Relaxed structures: Mg2NbIr

Films of Mg2NbIr with (110) faces were cut to different thicknesses. Each has the bulk's composition, and bare surfaces. The in-plane lattice was held at the bulk's, and all atoms relaxed.

The (110) surface of Mg2NbIr (F-43m), 4.5 Å film, relaxed in r2SCAN:
8
Lattice="6.3975 0 0 0 4.5237 0 0 0 15.252" pbc="T T F"
Mg 5.219 0 5.601
Mg 3.028 2.262 6.156
Ir 1.247 0 6.759
Nb 0.103 2.262 7.106
Nb 3.302 0 8.146
Ir 4.446 2.262 8.493
Mg 6.227 0 9.096
Mg 2.02 2.262 9.651

The (110) surface of Mg2NbIr (F-43m), 4.5 Å film, relaxed in PBEsol:
8
Lattice="6.3695 0 0 0 4.5039 0 0 0 15.252" pbc="T T F"
Mg 5.18 0 5.64
Mg 3.003 2.252 6.165
Ir 1.257 0 6.756
Nb 0.114 2.252 7.11
Nb 3.299 0 8.142
Ir 4.441 2.252 8.496
Mg 6.188 0 9.087
Mg 1.995 2.252 9.612

The (110) surface of Mg2NbIr (F-43m), 9.0 Å film, relaxed in r2SCAN:
16
Lattice="6.3975 0 0 0 4.5237 0 0 0 19.756" pbc="T T F"
Mg 5.018 0 5.423
Mg 3.073 2.262 6.222
Ir 1.418 0 6.722
Nb 6.334 2.262 6.72
Nb 3.357 0 8.44
Mg 6.354 0 8.762
Mg 1.654 2.262 8.808
Ir 4.779 2.262 8.794
Mg 4.853 0 10.948
Ir 1.58 0 10.962
Mg 3.155 2.262 10.994
Nb 0.159 2.262 11.316
Nb 3.136 0 13.036
Ir 4.617 2.262 13.034
Mg 6.272 0 13.534
Mg 1.82 2.262 14.333

The (110) surface of Mg2NbIr (F-43m), 9.0 Å film, relaxed in PBEsol:
16
Lattice="6.3695 0 0 0 4.5039 0 0 0 19.756" pbc="T T F"
Mg 5.009 0 5.464
Mg 3.074 2.252 6.248
Ir 1.415 0 6.724
Nb 6.321 2.252 6.734
Nb 3.328 0 8.456
Mg 6.314 0 8.756
Mg 1.643 2.252 8.823
Ir 4.743 2.252 8.788
Mg 4.828 0 10.933
Ir 1.559 0 10.968
Mg 3.129 2.252 11
Nb 0.144 2.252 11.3
Nb 3.136 0 13.022
Ir 4.6 2.252 13.032
Mg 6.259 0 13.508
Mg 1.824 2.252 14.292

The (110) surface of Mg2NbIr (F-43m), 13.5 Å film, relaxed in r2SCAN:
24
Lattice="6.3975 0 0 0 4.5237 0 0 0 24.26" pbc="T T F"
Mg 5.215 0 5.243
Mg 3.107 2.262 6.045
Ir 1.42 0 6.64
Nb 6.36 2.262 6.697
Nb 3.453 0 8.221
Mg 0.021 0 8.771
Mg 1.791 2.262 8.754
Ir 4.759 2.262 8.766
Mg 4.571 0 10.841
Nb 6.32 2.262 11.01
Ir 1.506 0 11.057
Mg 3.061 2.262 11.103
Mg 6.26 0 13.157
Ir 4.705 2.262 13.203
Nb 3.121 0 13.25
Mg 1.372 2.262 13.419
Ir 1.561 0 15.493
Mg 4.989 0 15.505
Mg 3.22 2.262 15.489
Nb 0.255 2.262 16.039
Nb 3.161 0 17.563
Ir 4.619 2.262 17.62
Mg 6.306 0 18.215
Mg 2.016 2.262 19.017

The (110) surface of Mg2NbIr (F-43m), 13.5 Å film, relaxed in PBEsol:
24
Lattice="6.3695 0 0 0 4.5039 0 0 0 24.26" pbc="T T F"
Mg 5.234 0 5.248
Mg 3.119 2.252 6.125
Ir 1.403 0 6.673
Nb 6.344 2.252 6.722
Nb 3.381 0 8.328
Mg 6.348 0 8.777
Mg 1.749 2.252 8.792
Ir 4.721 2.252 8.787
Mg 4.584 0 10.881
Ir 1.511 0 11.034
Nb 6.306 2.252 11.011
Mg 3.073 2.252 11.098
Nb 3.121 0 13.249
Mg 6.257 0 13.162
Ir 4.695 2.252 13.226
Mg 1.399 2.252 13.379
Ir 1.536 0 15.473
Mg 4.934 0 15.468
Mg 3.163 2.252 15.483
Nb 0.196 2.252 15.932
Nb 3.159 0 17.538
Ir 4.587 2.252 17.587
Mg 6.304 0 18.135
Mg 2.05 2.252 19.012

The (110) surface of Mg2NbIr (F-43m), 18.0 Å film, relaxed in r2SCAN:
32
Lattice="6.3975 0 0 0 4.5237 0 0 0 28.7639" pbc="T T F"
Mg 5.243 0 5.242
Mg 3.146 2.262 6.044
Ir 1.46 0 6.632
Nb 0 2.262 6.68
Nb 3.484 0 8.229
Mg 1.813 2.262 8.734
Mg 0.05 0 8.755
Ir 4.8 2.262 8.759
Mg 4.629 0 10.864
Mg 3.126 2.262 11.049
Nb 6.35 2.262 10.987
Ir 1.512 0 11.056
Nb 3.1 0 13.227
Mg 6.271 0 13.214
Mg 1.49 2.262 13.29
Ir 4.706 2.262 13.272
Ir 1.508 0 15.492
Mg 4.689 0 15.474
Mg 3.072 2.262 15.55
Nb 6.299 2.262 15.537
Mg 6.325 0 17.715
Ir 4.711 2.262 17.708
Nb 3.151 0 17.777
Mg 1.43 2.262 17.9
Ir 1.601 0 20.005
Mg 5.012 0 20.03
Mg 3.249 2.262 20.009
Nb 0.285 2.262 20.535
Nb 3.199 0 22.084
Ir 4.658 2.262 22.132
Mg 6.344 0 22.72
Mg 2.044 2.262 23.522

The (110) surface of Mg2NbIr (F-43m), 18.0 Å film, relaxed in PBEsol:
32
Lattice="6.3695 0 0 0 4.5039 0 0 0 28.7639" pbc="T T F"
Mg 5.263 0 5.241
Mg 3.153 2.252 6.126
Ir 1.434 0 6.672
Nb 0 2.252 6.716
Nb 3.404 0 8.345
Mg 0.002 0 8.774
Mg 1.768 2.252 8.777
Ir 4.757 2.252 8.787
Mg 4.633 0 10.907
Ir 1.52 0 11.049
Nb 6.332 2.252 11
Mg 3.123 2.252 11.057
Nb 3.103 0 13.236
Mg 6.264 0 13.222
Mg 1.502 2.252 13.289
Ir 4.698 2.252 13.278
Ir 1.514 0 15.486
Mg 4.687 0 15.475
Mg 3.08 2.252 15.542
Nb 6.288 2.252 15.528
Mg 6.308 0 17.706
Ir 4.705 2.252 17.715
Nb 3.147 0 17.764
Mg 1.449 2.252 17.857
Ir 1.572 0 19.977
Mg 4.953 0 19.987
Mg 3.187 2.252 19.99
Nb 0.219 2.252 20.419
Nb 3.185 0 22.048
Ir 4.618 2.252 22.092
Mg 6.338 0 22.638
Mg 2.078 2.252 23.523
